Relaxed structures: ZrHf2N4

The amount of O in ZrHf2N4 was varied, by putting it in place of one N atom (site 3 of 4) in cells of 28 and 14 atoms. In each cell the atoms and the lattice relaxed.

O substituting for N (site 3 of 4) in ZrHf2N4 (R3m), 6.25% O, relaxed in PBEsol:
28
Lattice="3.1852 5.5169 0 3.1852 -5.5169 0 0 -3.678 -10.4504" pbc="T T T"
O 3.185 -5.517 -9.695
N 1.695 -2.699 -9.736
N 4.676 -2.699 -9.736
N 3.185 -0.118 -9.736
Hf 3.185 -3.645 -8.451
Hf 1.621 -0.936 -8.451
Hf 4.749 -0.936 -8.451
N 3.185 -7.247 -7.256
N 1.687 -4.652 -7.256
N 4.684 -4.652 -7.256
N 3.185 -1.839 -7.33
Hf 3.185 1.839 -6.539
Zr 3.185 -5.517 -5.867
Zr 3.185 -1.839 -5.204
N 3.185 -3.794 -4.521
N 1.492 -0.861 -4.521
N 4.878 -0.861 -4.521
N 3.185 1.839 -4.465
Hf 1.59 0.918 -3.273
Hf 4.78 0.918 -3.273
Hf 3.185 3.68 -3.273
N 3.185 -5.517 -2.094
N 1.512 -2.805 -2.004
N 4.859 -2.805 -2.004
N 3.185 0.093 -2.004
Hf 3.185 -1.839 -1.336
Zr 3.185 1.839 -0.653
Zr 3.185 -5.517 -0.011

O substituting for N (site 3 of 4) in ZrHf2N4 (R3m), 12.5% O, relaxed in PBEsol:
14
Lattice="3.1815 5.5105 0 3.1815 -5.5105 0 -3.1815 -1.8368 -5.2309" pbc="T T T"
Zr 3.181 -1.837 -5.225
O 0 -3.674 -4.487
N -1.493 -0.862 -4.517
N 1.493 -0.862 -4.517
N 0 1.724 -4.517
Hf 1.621 -4.61 -3.237
Hf 0 -1.802 -3.237
Hf 1.56 0.901 -3.237
N 0 0 -2.111
N 1.507 -2.804 -2.025
N 3.181 0.097 -2.025
N 1.675 2.707 -2.025
Hf 3.181 -1.837 -1.348
Zr 3.181 1.837 -0.646
